Relaxed structures: Nb2W2Se5Te3

In Nb2W2Se5Te3, every Nb atom was replaced by Sn or Ta. Each began in the structure of Nb2W2Se5Te3, and the atoms and the lattice relaxed within its symmetry.

Nb2W2Se5Te3 (P3m1), relaxed in rev-vdW-DF2 (Quantum ESPRESSO):
{"group": "P3m1", "cell": {"a": 3.468, "c": 26.684}, "sites": [["Nb", "1a", 0, 0, 0.8746], ["Nb", "1b", "1/3", "2/3", 0.1131], ["Se", "1a", 0, 0, 0.0519], ["Se", "1a", 0, 0, 0.5623], ["Se", "1b", "1/3", "2/3", 0.446], ["Se", "1b", "1/3", "2/3", 0.812], ["Se", "1b", "1/3", "2/3", 0.9374], ["Te", "1a", 0, 0, 0.1865], ["Te", "1a", 0, 0, 0.6925], ["Te", "1b", "1/3", "2/3", 0.3156], ["W", "1a", 0, 0, 0.3859], ["W", "1b", "1/3", "2/3", 0.6222]]}

Ta2W2Se5Te3 (P3m1), relaxed in rev-vdW-DF2 (Quantum ESPRESSO):
{"group": "P3m1", "cell": {"a": 3.468, "c": 26.731}, "sites": [["Se", "1a", 0, 0, 0.0531], ["Se", "1a", 0, 0, 0.5617], ["Se", "1b", "1/3", "2/3", 0.4455], ["Se", "1b", "1/3", "2/3", 0.8124], ["Se", "1b", "1/3", "2/3", 0.9374], ["Ta", "1a", 0, 0, 0.8749], ["Ta", "1b", "1/3", "2/3", 0.114], ["Te", "1a", 0, 0, 0.1868], ["Te", "1a", 0, 0, 0.6918], ["Te", "1b", "1/3", "2/3", 0.3154], ["W", "1a", 0, 0, 0.3855], ["W", "1b", "1/3", "2/3", 0.6216]]}
